CuCrGeO4 (P6222)

The starting structure is that of LiAlSiO4 (P6222), with Al replaced by Cr, Si replaced by Ge, and Li replaced by Cu.

VASP relaxed the atoms and the lattice in PBE+U, with PBE PAW potentials (O, Cr_pv, Cu, Ge_d), a 520 eV cutoff, Gaussian smearing of 0.05 eV, U = 3.7 eV on Cr d and 5×5×2 k-points along the computed cell's own vectors. r2SCAN was run once at that geometry, with no U, from the same starting spins. Its potential for Cr has the 3p shell in the core. The spins are collinear and spin–orbit coupling is left out, so no moment has an orbital part. An atom's moment is the part within a sphere round it, so the atoms' moments needn't add up to the cell's. In a test, such moments on V to Ni lay typically 0.2 to 0.4 μB from measured ordered moments. In a test, a search of spin orders like the one below ended with antiparallel spins for three in four known antiferromagnets, and with parallel ones for seven in eight ferromagnets.

Computing times, on virtual CPUs of a shared server
Method | k-points | Work | Runs | Total CPU time
PBE+U (VASP) | 5×5×2 | 1 cell of 21 atoms, relaxed | 6 | 5.3 h
r2SCAN (VASP) | 5×5×2 | 1 cell of 21 atoms, fixed geometry | 1 | 4 h
A total includes any relaxation, mostly from another method's geometry, and further runs for band edges, spin states, other properties or references, whose cells and meshes can differ.

A machine-learned potential finds that the relaxed structure, once disturbed, distorts and gains about 34 meV per atom or more. In a metal, r2SCAN tends to overstate moments. The PBE+U formation energy is against the pure elements, each relaxed by the same method but with no U on Cr. It includes the fitted corrections of Wang et al. (2021) that the Materials Project uses: −0.687 eV for each O and −1.999 eV for each Cr. In a test on known compounds, such values lay typically 0.05 eV per atom from measured enthalpies, and over 0.18 in one case of ten. It doesn't show whether the crystal is stable against other compounds.

The crystal is hexagonal (P6222). Its 21-atom cell in fractional coordinates:
a, b, c = 5.566, 5.566, 13.195 Å; α, β, γ = 90°, 90°, 120°
O 0.8095 0.6233 0.2366
O 0.3767 0.1861 0.9033
O 0.8139 0.1905 0.57
O 0.1905 0.3767 0.2366
O 0.6233 0.8139 0.9033
O 0.1861 0.8095 0.57
O 0.1861 0.3767 0.7634
O 0.1905 0.8139 0.0967
O 0.6233 0.8095 0.43
O 0.8139 0.6233 0.7634
O 0.8095 0.1861 0.0967
O 0.3767 0.1905 0.43
Cr 0.5 0 0
Cr 0 0.5 0.6667
Cr 0.5 0.5 0.3333
Cu 0 0 0.5
Cu 0 0 0.1667
Cu 0 0 0.8333
Ge 0.5 0 0.5
Ge 0 0.5 0.1667
Ge 0.5 0.5 0.8333

Spin moments in μB, in the same order of atoms:
PBE+U: −0.05 −0.05 −0.05 −0.05 −0.05 −0.05 −0.05 −0.05 −0.05 −0.05 −0.05 −0.05 3.34 3.34 3.34 −0.31 −0.31 −0.31 0.02 0.02 0.02
r2SCAN: −0.03 −0.03 −0.03 −0.03 −0.03 −0.03 −0.03 −0.03 −0.03 −0.03 −0.03 −0.03 3.20 3.20 3.20 −0.26 −0.26 −0.26 0.02 0.02 0.02

Property | Method and value
Net spin moment of the 21-atom cell | PBE+U gives 9.00 μB, r2SCAN gives 9.00 μB
Formation energy | PBE+U gives −1.581 eV/atom
Volume | PBE+U gives 16.86 Å³ per atom

In PBE+U the state given has parallel spins, and no gap or one of under 0.1 eV. Its spins started with sizes of 4 μB on Cr and 1 μB on Cu. The crystal was first relaxed from a start with parallel spins, and one other pattern of signs was then tried at that geometry. The first state is the one given. The other had antiparallel spins that don't cancel, with a net moment of 3.04 μB for this cell, and lay 60 meV per atom of Cr above it. An order that wasn't tried may lie lower. The relaxation kept the symmetry of the atoms and their starting spins. Any distortions of under 0.02 Å were then averaged out.